Relaxed structures: Tl4Ga4S3Se5

Biaxial strain was applied to Tl4Ga4S3Se5 in the (0001) plane. Positive strain is tensile. Indices refer to the conventional cell of the ordered crystal (P3m1). The atoms and the rest of the lattice relaxed, so that the only stress is the imposed one.

Tl4Ga4S3Se5 (P3m1), relaxed in LDA (SIESTA):
{"group": "P3m1", "cell": {"a": 3.842, "c": 31.416}, "sites": [["Ga", "1b", "1/3", "2/3", 0.6622], ["Ga", "1c", "2/3", "1/3", 0.337], ["Ga", "1c", "2/3", "1/3", 0.4142], ["Ga", "1c", "2/3", "1/3", 0.8279], ["S", "1b", "1/3", "2/3", 0.3069], ["S", "1b", "1/3", "2/3", 0.4446], ["S", "1c", "2/3", "1/3", 0.2219], ["Se", "1b", "1/3", "2/3", 0.7918], ["Se", "1b", "1/3", "2/3", 0.9579], ["Se", "1c", "2/3", "1/3", 0.0435], ["Se", "1c", "2/3", "1/3", 0.5325], ["Se", "1c", "2/3", "1/3", 0.6983], ["Tl", "1b", "1/3", "2/3", 0.0909], ["Tl", "1b", "1/3", "2/3", 0.1802], ["Tl", "1b", "1/3", "2/3", 0.5796], ["Tl", "1c", "2/3", "1/3", 0.9105]]}

Tl4Ga4S3Se5 (P3m1), -2% biaxial strain in the (0001) plane, relaxed in PBE+D3(BJ) (GPAW):
{"group": "P3m1", "cell": {"a": 3.8, "c": 32.708}, "sites": [["Ga", "1b", "1/3", "2/3", 0.6618], ["Ga", "1c", "2/3", "1/3", 0.338], ["Ga", "1c", "2/3", "1/3", 0.4132], ["Ga", "1c", "2/3", "1/3", 0.8296], ["S", "1b", "1/3", "2/3", 0.3076], ["S", "1b", "1/3", "2/3", 0.4439], ["S", "1c", "2/3", "1/3", 0.2182], ["Se", "1b", "1/3", "2/3", 0.7936], ["Se", "1b", "1/3", "2/3", 0.956], ["Se", "1c", "2/3", "1/3", 0.0446], ["Se", "1c", "2/3", "1/3", 0.5357], ["Se", "1c", "2/3", "1/3", 0.6979], ["Tl", "1b", "1/3", "2/3", 0.091], ["Tl", "1b", "1/3", "2/3", 0.1773], ["Tl", "1b", "1/3", "2/3", 0.5819], ["Tl", "1c", "2/3", "1/3", 0.9096]]}

Tl4Ga4S3Se5 (P3m1), -2% biaxial strain in the (0001) plane, relaxed in LDA (SIESTA):
{"group": "P3m1", "cell": {"a": 3.765, "c": 31.907}, "sites": [["Ga", "1b", "1/3", "2/3", 0.6618], ["Ga", "1c", "2/3", "1/3", 0.3376], ["Ga", "1c", "2/3", "1/3", 0.4134], ["Ga", "1c", "2/3", "1/3", 0.8289], ["S", "1b", "1/3", "2/3", 0.3065], ["S", "1b", "1/3", "2/3", 0.4447], ["S", "1c", "2/3", "1/3", 0.2214], ["Se", "1b", "1/3", "2/3", 0.7921], ["Se", "1b", "1/3", "2/3", 0.9581], ["Se", "1c", "2/3", "1/3", 0.043], ["Se", "1c", "2/3", "1/3", 0.533], ["Se", "1c", "2/3", "1/3", 0.6986], ["Tl", "1b", "1/3", "2/3", 0.0912], ["Tl", "1b", "1/3", "2/3", 0.1789], ["Tl", "1b", "1/3", "2/3", 0.5808], ["Tl", "1c", "2/3", "1/3", 0.91]]}

Tl4Ga4S3Se5 (P3m1), -1% biaxial strain in the (0001) plane, relaxed in PBE+D3(BJ) (GPAW):
{"group": "P3m1", "cell": {"a": 3.839, "c": 32.511}, "sites": [["Ga", "1b", "1/3", "2/3", 0.662], ["Ga", "1c", "2/3", "1/3", 0.3377], ["Ga", "1c", "2/3", "1/3", 0.4134], ["Ga", "1c", "2/3", "1/3", 0.8294], ["S", "1b", "1/3", "2/3", 0.3077], ["S", "1b", "1/3", "2/3", 0.4436], ["S", "1c", "2/3", "1/3", 0.2182], ["Se", "1b", "1/3", "2/3", 0.7937], ["Se", "1b", "1/3", "2/3", 0.956], ["Se", "1c", "2/3", "1/3", 0.0448], ["Se", "1c", "2/3", "1/3", 0.5357], ["Se", "1c", "2/3", "1/3", 0.6978], ["Tl", "1b", "1/3", "2/3", 0.0908], ["Tl", "1b", "1/3", "2/3", 0.1777], ["Tl", "1b", "1/3", "2/3", 0.5815], ["Tl", "1c", "2/3", "1/3", 0.91]]}

Tl4Ga4S3Se5 (P3m1), -1% biaxial strain in the (0001) plane, relaxed in LDA (SIESTA):
{"group": "P3m1", "cell": {"a": 3.803, "c": 31.688}, "sites": [["Ga", "1b", "1/3", "2/3", 0.6621], ["Ga", "1c", "2/3", "1/3", 0.3373], ["Ga", "1c", "2/3", "1/3", 0.4137], ["Ga", "1c", "2/3", "1/3", 0.8285], ["S", "1b", "1/3", "2/3", 0.3066], ["S", "1b", "1/3", "2/3", 0.4446], ["S", "1c", "2/3", "1/3", 0.2215], ["Se", "1b", "1/3", "2/3", 0.7921], ["Se", "1b", "1/3", "2/3", 0.9579], ["Se", "1c", "2/3", "1/3", 0.0432], ["Se", "1c", "2/3", "1/3", 0.533], ["Se", "1c", "2/3", "1/3", 0.6985], ["Tl", "1b", "1/3", "2/3", 0.091], ["Tl", "1b", "1/3", "2/3", 0.1794], ["Tl", "1b", "1/3", "2/3", 0.5803], ["Tl", "1c", "2/3", "1/3", 0.9103]]}

Tl4Ga4S3Se5 (P3m1), +1% biaxial strain in the (0001) plane, relaxed in PBE+D3(BJ) (GPAW):
{"group": "P3m1", "cell": {"a": 3.917, "c": 32.021}, "sites": [["Ga", "1b", "1/3", "2/3", 0.6623], ["Ga", "1c", "2/3", "1/3", 0.337], ["Ga", "1c", "2/3", "1/3", 0.4142], ["Ga", "1c", "2/3", "1/3", 0.8284], ["S", "1b", "1/3", "2/3", 0.3081], ["S", "1b", "1/3", "2/3", 0.4433], ["S", "1c", "2/3", "1/3", 0.2188], ["Se", "1b", "1/3", "2/3", 0.7935], ["Se", "1b", "1/3", "2/3", 0.9558], ["Se", "1c", "2/3", "1/3", 0.0454], ["Se", "1c", "2/3", "1/3", 0.5352], ["Se", "1c", "2/3", "1/3", 0.6973], ["Tl", "1b", "1/3", "2/3", 0.0907], ["Tl", "1b", "1/3", "2/3", 0.1793], ["Tl", "1b", "1/3", "2/3", 0.5803], ["Tl", "1c", "2/3", "1/3", 0.9105]]}

Tl4Ga4S3Se5 (P3m1), +1% biaxial strain in the (0001) plane, relaxed in LDA (SIESTA):
{"group": "P3m1", "cell": {"a": 3.88, "c": 31.189}, "sites": [["Ga", "1b", "1/3", "2/3", 0.6623], ["Ga", "1c", "2/3", "1/3", 0.3367], ["Ga", "1c", "2/3", "1/3", 0.4144], ["Ga", "1c", "2/3", "1/3", 0.8275], ["S", "1b", "1/3", "2/3", 0.307], ["S", "1b", "1/3", "2/3", 0.4444], ["S", "1c", "2/3", "1/3", 0.2222], ["Se", "1b", "1/3", "2/3", 0.7918], ["Se", "1b", "1/3", "2/3", 0.9578], ["Se", "1c", "2/3", "1/3", 0.0438], ["Se", "1c", "2/3", "1/3", 0.5324], ["Se", "1c", "2/3", "1/3", 0.6981], ["Tl", "1b", "1/3", "2/3", 0.0908], ["Tl", "1b", "1/3", "2/3", 0.1809], ["Tl", "1b", "1/3", "2/3", 0.579], ["Tl", "1c", "2/3", "1/3", 0.9108]]}

Tl4Ga4S3Se5 (P3m1), +2% biaxial strain in the (0001) plane, relaxed in PBE+D3(BJ) (GPAW):
{"group": "P3m1", "cell": {"a": 3.955, "c": 31.796}, "sites": [["Ga", "1b", "1/3", "2/3", 0.6623], ["Ga", "1c", "2/3", "1/3", 0.3367], ["Ga", "1c", "2/3", "1/3", 0.4144], ["Ga", "1c", "2/3", "1/3", 0.828], ["S", "1b", "1/3", "2/3", 0.3083], ["S", "1b", "1/3", "2/3", 0.4431], ["S", "1c", "2/3", "1/3", 0.2191], ["Se", "1b", "1/3", "2/3", 0.7935], ["Se", "1b", "1/3", "2/3", 0.9557], ["Se", "1c", "2/3", "1/3", 0.0458], ["Se", "1c", "2/3", "1/3", 0.535], ["Se", "1c", "2/3", "1/3", 0.697], ["Tl", "1b", "1/3", "2/3", 0.0907], ["Tl", "1b", "1/3", "2/3", 0.18], ["Tl", "1b", "1/3", "2/3", 0.5796], ["Tl", "1c", "2/3", "1/3", 0.9108]]}

Tl4Ga4S3Se5 (P3m1), +2% biaxial strain in the (0001) plane, relaxed in LDA (SIESTA):
{"group": "P3m1", "cell": {"a": 3.919, "c": 30.953}, "sites": [["Ga", "1b", "1/3", "2/3", 0.6625], ["Ga", "1c", "2/3", "1/3", 0.3362], ["Ga", "1c", "2/3", "1/3", 0.4146], ["Ga", "1c", "2/3", "1/3", 0.8271], ["S", "1b", "1/3", "2/3", 0.3071], ["S", "1b", "1/3", "2/3", 0.4441], ["S", "1c", "2/3", "1/3", 0.2225], ["Se", "1b", "1/3", "2/3", 0.7917], ["Se", "1b", "1/3", "2/3", 0.9578], ["Se", "1c", "2/3", "1/3", 0.0442], ["Se", "1c", "2/3", "1/3", 0.5322], ["Se", "1c", "2/3", "1/3", 0.698], ["Tl", "1b", "1/3", "2/3", 0.0908], ["Tl", "1b", "1/3", "2/3", 0.1817], ["Tl", "1b", "1/3", "2/3", 0.5784], ["Tl", "1c", "2/3", "1/3", 0.9112]]}

Tl4Ga4S3Se5 (P3m1), +2% biaxial strain in the (0001) plane, other dimensions held, relaxed in PBE+D3(BJ) (GPAW) (doubtful):
{"group": "P3m1", "cell": {"a": 3.955, "c": 32.307}, "sites": [["Ga", "1b", "1/3", "2/3", 0.6619], ["Ga", "1c", "2/3", "1/3", 0.3372], ["Ga", "1c", "2/3", "1/3", 0.4139], ["Ga", "1c", "2/3", "1/3", 0.8289], ["S", "1b", "1/3", "2/3", 0.3089], ["S", "1b", "1/3", "2/3", 0.4424], ["S", "1c", "2/3", "1/3", 0.2177], ["Se", "1b", "1/3", "2/3", 0.7946], ["Se", "1b", "1/3", "2/3", 0.9549], ["Se", "1c", "2/3", "1/3", 0.0466], ["Se", "1c", "2/3", "1/3", 0.5361], ["Se", "1c", "2/3", "1/3", 0.6962], ["Tl", "1b", "1/3", "2/3", 0.0909], ["Tl", "1b", "1/3", "2/3", 0.1791], ["Tl", "1b", "1/3", "2/3", 0.5802], ["Tl", "1c", "2/3", "1/3", 0.9105]]}

Tl4Ga4S3Se5 (P3m1), +2% biaxial strain in the (0001) plane, other dimensions held, relaxed in LDA (SIESTA):
{"group": "P3m1", "cell": {"a": 3.919, "c": 31.419}, "sites": [["Ga", "1b", "1/3", "2/3", 0.6622], ["Ga", "1c", "2/3", "1/3", 0.3365], ["Ga", "1c", "2/3", "1/3", 0.4141], ["Ga", "1c", "2/3", "1/3", 0.828], ["S", "1b", "1/3", "2/3", 0.3075], ["S", "1b", "1/3", "2/3", 0.4434], ["S", "1c", "2/3", "1/3", 0.2211], ["Se", "1b", "1/3", "2/3", 0.7929], ["Se", "1b", "1/3", "2/3", 0.9572], ["Se", "1c", "2/3", "1/3", 0.0447], ["Se", "1c", "2/3", "1/3", 0.5333], ["Se", "1c", "2/3", "1/3", 0.6974], ["Tl", "1b", "1/3", "2/3", 0.0908], ["Tl", "1b", "1/3", "2/3", 0.1807], ["Tl", "1b", "1/3", "2/3", 0.5791], ["Tl", "1c", "2/3", "1/3", 0.9111]]}
